Relaxed structures: HfSn4S4Se6

Biaxial strain was applied to HfSn4S4Se6 in the (0001) plane. Positive strain is tensile. The atoms and the rest of the lattice relaxed, so that the only stress is the imposed one.

HfSn4S4Se6 (P3m1), relaxed in optPBE-vdW (VASP):
{"group": "P3m1", "cell": {"a": 3.812, "c": 31.18}, "sites": [["Hf", "1a", 0, 0, 0.0035], ["S", "1b", "1/3", "2/3", 0.0468], ["S", "1b", "1/3", "2/3", 0.4469], ["S", "1c", "2/3", "1/3", 0.3533], ["S", "1c", "2/3", "1/3", 0.7501], ["Se", "1b", "1/3", "2/3", 0.2537], ["Se", "1b", "1/3", "2/3", 0.6511], ["Se", "1b", "1/3", "2/3", 0.8494], ["Se", "1c", "2/3", "1/3", 0.149], ["Se", "1c", "2/3", "1/3", 0.5463], ["Se", "1c", "2/3", "1/3", 0.9524], ["Sn", "1a", 0, 0, 0.2014], ["Sn", "1a", 0, 0, 0.4002], ["Sn", "1a", 0, 0, 0.5987], ["Sn", "1a", 0, 0, 0.7972]]}

HfSn4S4Se6 (P3m1), relaxed in LDA (Quantum ESPRESSO):
{"group": "P3m1", "cell": {"a": 3.713, "c": 29.125}, "sites": [["Hf", "1a", 0, 0, 0.003], ["S", "1b", "1/3", "2/3", 0.0493], ["S", "1b", "1/3", "2/3", 0.4499], ["S", "1c", "2/3", "1/3", 0.3509], ["S", "1c", "2/3", "1/3", 0.7463], ["Se", "1b", "1/3", "2/3", 0.2579], ["Se", "1b", "1/3", "2/3", 0.6536], ["Se", "1b", "1/3", "2/3", 0.8509], ["Se", "1c", "2/3", "1/3", 0.1479], ["Se", "1c", "2/3", "1/3", 0.5435], ["Se", "1c", "2/3", "1/3", 0.9487], ["Sn", "1a", 0, 0, 0.2029], ["Sn", "1a", 0, 0, 0.4004], ["Sn", "1a", 0, 0, 0.5985], ["Sn", "1a", 0, 0, 0.7961]]}

HfSn4S4Se6 (P3m1), relaxed in r2SCAN+rVV10 (VASP):
{"group": "P3m1", "cell": {"a": 3.747, "c": 30.627}, "sites": [["Hf", "1a", 0, 0, 0.0034], ["S", "1b", "1/3", "2/3", 0.0476], ["S", "1b", "1/3", "2/3", 0.4468], ["S", "1c", "2/3", "1/3", 0.3531], ["S", "1c", "2/3", "1/3", 0.7504], ["Se", "1b", "1/3", "2/3", 0.2534], ["Se", "1b", "1/3", "2/3", 0.651], ["Se", "1b", "1/3", "2/3", 0.8496], ["Se", "1c", "2/3", "1/3", 0.1489], ["Se", "1c", "2/3", "1/3", 0.5465], ["Se", "1c", "2/3", "1/3", 0.9518], ["Sn", "1a", 0, 0, 0.2012], ["Sn", "1a", 0, 0, 0.4], ["Sn", "1a", 0, 0, 0.5988], ["Sn", "1a", 0, 0, 0.7975]]}

HfSn4S4Se6 (P3m1), -1% biaxial strain in the (0001) plane, relaxed in r2SCAN+D3(BJ) (VASP):
{"group": "P3m1", "cell": {"a": 3.71, "c": 30.764}, "sites": [["Hf", "1a", 0, 0, 0.0034], ["S", "1b", "1/3", "2/3", 0.0479], ["S", "1b", "1/3", "2/3", 0.4468], ["S", "1c", "2/3", "1/3", 0.3529], ["S", "1c", "2/3", "1/3", 0.7505], ["Se", "1b", "1/3", "2/3", 0.2532], ["Se", "1b", "1/3", "2/3", 0.6512], ["Se", "1b", "1/3", "2/3", 0.8499], ["Se", "1c", "2/3", "1/3", 0.1485], ["Se", "1c", "2/3", "1/3", 0.5465], ["Se", "1c", "2/3", "1/3", 0.9517], ["Sn", "1a", 0, 0, 0.2009], ["Sn", "1a", 0, 0, 0.3999], ["Sn", "1a", 0, 0, 0.5989], ["Sn", "1a", 0, 0, 0.7978]]}

HfSn4S4Se6 (P3m1), -1% biaxial strain in the (0001) plane, relaxed in rev-vdW-DF2 (VASP):
{"group": "P3m1", "cell": {"a": 3.734, "c": 30.421}, "sites": [["Hf", "1a", 0, 0, 0.0033], ["S", "1b", "1/3", "2/3", 0.0483], ["S", "1b", "1/3", "2/3", 0.4484], ["S", "1c", "2/3", "1/3", 0.3518], ["S", "1c", "2/3", "1/3", 0.7487], ["Se", "1b", "1/3", "2/3", 0.2553], ["Se", "1b", "1/3", "2/3", 0.6526], ["Se", "1b", "1/3", "2/3", 0.851], ["Se", "1c", "2/3", "1/3", 0.1476], ["Se", "1c", "2/3", "1/3", 0.5449], ["Se", "1c", "2/3", "1/3", 0.9505], ["Sn", "1a", 0, 0, 0.2015], ["Sn", "1a", 0, 0, 0.4001], ["Sn", "1a", 0, 0, 0.5987], ["Sn", "1a", 0, 0, 0.7973]]}

HfSn4S4Se6 (P3m1), -1% biaxial strain in the (0001) plane, relaxed in LDA (Quantum ESPRESSO):
{"group": "P3m1", "cell": {"a": 3.676, "c": 29.404}, "sites": [["Hf", "1a", 0, 0, 0.0031], ["S", "1b", "1/3", "2/3", 0.0496], ["S", "1b", "1/3", "2/3", 0.4497], ["S", "1c", "2/3", "1/3", 0.3508], ["S", "1c", "2/3", "1/3", 0.747], ["Se", "1b", "1/3", "2/3", 0.2571], ["Se", "1b", "1/3", "2/3", 0.6536], ["Se", "1b", "1/3", "2/3", 0.8515], ["Se", "1c", "2/3", "1/3", 0.1473], ["Se", "1c", "2/3", "1/3", 0.5437], ["Se", "1c", "2/3", "1/3", 0.9488], ["Sn", "1a", 0, 0, 0.2022], ["Sn", "1a", 0, 0, 0.4002], ["Sn", "1a", 0, 0, 0.5987], ["Sn", "1a", 0, 0, 0.7968]]}

HfSn4S4Se6 (P3m1), +1% biaxial strain in the (0001) plane, relaxed in r2SCAN+D3(BJ) (VASP):
{"group": "P3m1", "cell": {"a": 3.784, "c": 30.316}, "sites": [["Hf", "1a", 0, 0, 0.0035], ["S", "1b", "1/3", "2/3", 0.0474], ["S", "1b", "1/3", "2/3", 0.4468], ["S", "1c", "2/3", "1/3", 0.3532], ["S", "1c", "2/3", "1/3", 0.7501], ["Se", "1b", "1/3", "2/3", 0.2539], ["Se", "1b", "1/3", "2/3", 0.6508], ["Se", "1b", "1/3", "2/3", 0.8493], ["Se", "1c", "2/3", "1/3", 0.1493], ["Se", "1c", "2/3", "1/3", 0.5462], ["Se", "1c", "2/3", "1/3", 0.952], ["Sn", "1a", 0, 0, 0.2016], ["Sn", "1a", 0, 0, 0.4], ["Sn", "1a", 0, 0, 0.5985], ["Sn", "1a", 0, 0, 0.7972]]}

HfSn4S4Se6 (P3m1), +1% biaxial strain in the (0001) plane, relaxed in rev-vdW-DF2 (VASP):
{"group": "P3m1", "cell": {"a": 3.809, "c": 29.889}, "sites": [["Hf", "1a", 0, 0, 0.0033], ["S", "1b", "1/3", "2/3", 0.0478], ["S", "1b", "1/3", "2/3", 0.4487], ["S", "1c", "2/3", "1/3", 0.3521], ["S", "1c", "2/3", "1/3", 0.7477], ["Se", "1b", "1/3", "2/3", 0.2564], ["Se", "1b", "1/3", "2/3", 0.6526], ["Se", "1b", "1/3", "2/3", 0.8501], ["Se", "1c", "2/3", "1/3", 0.1484], ["Se", "1c", "2/3", "1/3", 0.5445], ["Se", "1c", "2/3", "1/3", 0.9506], ["Sn", "1a", 0, 0, 0.2025], ["Sn", "1a", 0, 0, 0.4004], ["Sn", "1a", 0, 0, 0.5986], ["Sn", "1a", 0, 0, 0.7964]]}

HfSn4S4Se6 (P3m1), +1% biaxial strain in the (0001) plane, relaxed in LDA (Quantum ESPRESSO):
{"group": "P3m1", "cell": {"a": 3.75, "c": 28.81}, "sites": [["Hf", "1a", 0, 0, 0.003], ["S", "1b", "1/3", "2/3", 0.0491], ["S", "1b", "1/3", "2/3", 0.4502], ["S", "1c", "2/3", "1/3", 0.3511], ["S", "1c", "2/3", "1/3", 0.7453], ["Se", "1b", "1/3", "2/3", 0.259], ["Se", "1b", "1/3", "2/3", 0.6536], ["Se", "1b", "1/3", "2/3", 0.8502], ["Se", "1c", "2/3", "1/3", 0.1486], ["Se", "1c", "2/3", "1/3", 0.5431], ["Se", "1c", "2/3", "1/3", 0.9486], ["Sn", "1a", 0, 0, 0.2038], ["Sn", "1a", 0, 0, 0.4007], ["Sn", "1a", 0, 0, 0.5984], ["Sn", "1a", 0, 0, 0.7953]]}

HfSn4S4Se6 (P3m1), +2% biaxial strain in the (0001) plane, relaxed in r2SCAN+D3(BJ) (VASP):
{"group": "P3m1", "cell": {"a": 3.822, "c": 30.073}, "sites": [["Hf", "1a", 0, 0, 0.0034], ["S", "1b", "1/3", "2/3", 0.047], ["S", "1b", "1/3", "2/3", 0.447], ["S", "1c", "2/3", "1/3", 0.3536], ["S", "1c", "2/3", "1/3", 0.7496], ["Se", "1b", "1/3", "2/3", 0.2544], ["Se", "1b", "1/3", "2/3", 0.6508], ["Se", "1b", "1/3", "2/3", 0.8487], ["Se", "1c", "2/3", "1/3", 0.1497], ["Se", "1c", "2/3", "1/3", 0.5462], ["Se", "1c", "2/3", "1/3", 0.952], ["Sn", "1a", 0, 0, 0.2021], ["Sn", "1a", 0, 0, 0.4004], ["Sn", "1a", 0, 0, 0.5985], ["Sn", "1a", 0, 0, 0.7966]]}

HfSn4S4Se6 (P3m1), +2% biaxial strain in the (0001) plane, relaxed in rev-vdW-DF2 (VASP):
{"group": "P3m1", "cell": {"a": 3.847, "c": 29.581}, "sites": [["Hf", "1a", 0, 0, 0.0032], ["S", "1b", "1/3", "2/3", 0.0475], ["S", "1b", "1/3", "2/3", 0.4491], ["S", "1c", "2/3", "1/3", 0.3524], ["S", "1c", "2/3", "1/3", 0.7467], ["Se", "1b", "1/3", "2/3", 0.2576], ["Se", "1b", "1/3", "2/3", 0.6525], ["Se", "1b", "1/3", "2/3", 0.8493], ["Se", "1c", "2/3", "1/3", 0.1492], ["Se", "1c", "2/3", "1/3", 0.5441], ["Se", "1c", "2/3", "1/3", 0.9504], ["Sn", "1a", 0, 0, 0.2035], ["Sn", "1a", 0, 0, 0.4008], ["Sn", "1a", 0, 0, 0.5983], ["Sn", "1a", 0, 0, 0.7955]]}

HfSn4S4Se6 (P3m1), +2% biaxial strain in the (0001) plane, relaxed in optPBE-vdW (VASP):
{"group": "P3m1", "cell": {"a": 3.888, "c": 30.626}, "sites": [["Hf", "1a", 0, 0, 0.0034], ["S", "1b", "1/3", "2/3", 0.0462], ["S", "1b", "1/3", "2/3", 0.447], ["S", "1c", "2/3", "1/3", 0.3533], ["S", "1c", "2/3", "1/3", 0.7492], ["Se", "1b", "1/3", "2/3", 0.2551], ["Se", "1b", "1/3", "2/3", 0.651], ["Se", "1b", "1/3", "2/3", 0.8487], ["Se", "1c", "2/3", "1/3", 0.15], ["Se", "1c", "2/3", "1/3", 0.5459], ["Se", "1c", "2/3", "1/3", 0.9524], ["Sn", "1a", 0, 0, 0.2026], ["Sn", "1a", 0, 0, 0.4002], ["Sn", "1a", 0, 0, 0.5984], ["Sn", "1a", 0, 0, 0.7965]]}

HfSn4S4Se6 (P3m1), +2% biaxial strain in the (0001) plane, relaxed in LDA (Quantum ESPRESSO):
{"group": "P3m1", "cell": {"a": 3.788, "c": 28.481}, "sites": [["Hf", "1a", 0, 0, 0.003], ["S", "1b", "1/3", "2/3", 0.0488], ["S", "1b", "1/3", "2/3", 0.4506], ["S", "1c", "2/3", "1/3", 0.3513], ["S", "1c", "2/3", "1/3", 0.7442], ["Se", "1b", "1/3", "2/3", 0.2602], ["Se", "1b", "1/3", "2/3", 0.6536], ["Se", "1b", "1/3", "2/3", 0.8493], ["Se", "1c", "2/3", "1/3", 0.1495], ["Se", "1c", "2/3", "1/3", 0.5428], ["Se", "1c", "2/3", "1/3", 0.9486], ["Sn", "1a", 0, 0, 0.2049], ["Sn", "1a", 0, 0, 0.401], ["Sn", "1a", 0, 0, 0.5982], ["Sn", "1a", 0, 0, 0.7943]]}

HfSn4S4Se6 (P3m1), +2% biaxial strain in the (0001) plane, relaxed in r2SCAN+rVV10 (VASP):
{"group": "P3m1", "cell": {"a": 3.822, "c": 30.13}, "sites": [["Hf", "1a", 0, 0, 0.0034], ["S", "1b", "1/3", "2/3", 0.0471], ["S", "1b", "1/3", "2/3", 0.4469], ["S", "1c", "2/3", "1/3", 0.3535], ["S", "1c", "2/3", "1/3", 0.7497], ["Se", "1b", "1/3", "2/3", 0.2543], ["Se", "1b", "1/3", "2/3", 0.6508], ["Se", "1b", "1/3", "2/3", 0.8488], ["Se", "1c", "2/3", "1/3", 0.1497], ["Se", "1c", "2/3", "1/3", 0.5462], ["Se", "1c", "2/3", "1/3", 0.952], ["Sn", "1a", 0, 0, 0.202], ["Sn", "1a", 0, 0, 0.4003], ["Sn", "1a", 0, 0, 0.5985], ["Sn", "1a", 0, 0, 0.7968]]}

HfSn4S4Se6 (P3m1), +2% biaxial strain in the (0001) plane, other dimensions held, relaxed in r2SCAN+D3(BJ) (VASP):
{"group": "P3m1", "cell": {"a": 3.822, "c": 30.543}, "sites": [["Hf", "1a", 0, 0, 0.0031], ["S", "1b", "1/3", "2/3", 0.0461], ["S", "1b", "1/3", "2/3", 0.4463], ["S", "1c", "2/3", "1/3", 0.3542], ["S", "1c", "2/3", "1/3", 0.7507], ["Se", "1b", "1/3", "2/3", 0.2531], ["Se", "1b", "1/3", "2/3", 0.6506], ["Se", "1b", "1/3", "2/3", 0.8484], ["Se", "1c", "2/3", "1/3", 0.1499], ["Se", "1c", "2/3", "1/3", 0.5473], ["Se", "1c", "2/3", "1/3", 0.9524], ["Sn", "1a", 0, 0, 0.2015], ["Sn", "1a", 0, 0, 0.4003], ["Sn", "1a", 0, 0, 0.599], ["Sn", "1a", 0, 0, 0.7971]]}

HfSn4S4Se6 (P3m1), +2% biaxial strain in the (0001) plane, other dimensions held, relaxed in rev-vdW-DF2 (VASP):
{"group": "P3m1", "cell": {"a": 3.847, "c": 30.168}, "sites": [["Hf", "1a", 0, 0, 0.0029], ["S", "1b", "1/3", "2/3", 0.0464], ["S", "1b", "1/3", "2/3", 0.4481], ["S", "1c", "2/3", "1/3", 0.353], ["S", "1c", "2/3", "1/3", 0.7483], ["Se", "1b", "1/3", "2/3", 0.2559], ["Se", "1b", "1/3", "2/3", 0.652], ["Se", "1b", "1/3", "2/3", 0.8491], ["Se", "1c", "2/3", "1/3", 0.1494], ["Se", "1c", "2/3", "1/3", 0.5456], ["Se", "1c", "2/3", "1/3", 0.9511], ["Sn", "1a", 0, 0, 0.2027], ["Sn", "1a", 0, 0, 0.4006], ["Sn", "1a", 0, 0, 0.5988], ["Sn", "1a", 0, 0, 0.7962]]}

HfSn4S4Se6 (P3m1), +2% biaxial strain in the (0001) plane, other dimensions held, relaxed in LDA (Quantum ESPRESSO):
{"group": "P3m1", "cell": {"a": 3.788, "c": 29.123}, "sites": [["Hf", "1a", 0, 0, 0.0028], ["S", "1b", "1/3", "2/3", 0.0478], ["S", "1b", "1/3", "2/3", 0.4496], ["S", "1c", "2/3", "1/3", 0.3524], ["S", "1c", "2/3", "1/3", 0.7455], ["Se", "1b", "1/3", "2/3", 0.259], ["Se", "1b", "1/3", "2/3", 0.6523], ["Se", "1b", "1/3", "2/3", 0.8486], ["Se", "1c", "2/3", "1/3", 0.1504], ["Se", "1c", "2/3", "1/3", 0.5437], ["Se", "1c", "2/3", "1/3", 0.9495], ["Sn", "1a", 0, 0, 0.2047], ["Sn", "1a", 0, 0, 0.4011], ["Sn", "1a", 0, 0, 0.598], ["Sn", "1a", 0, 0, 0.7946]]}
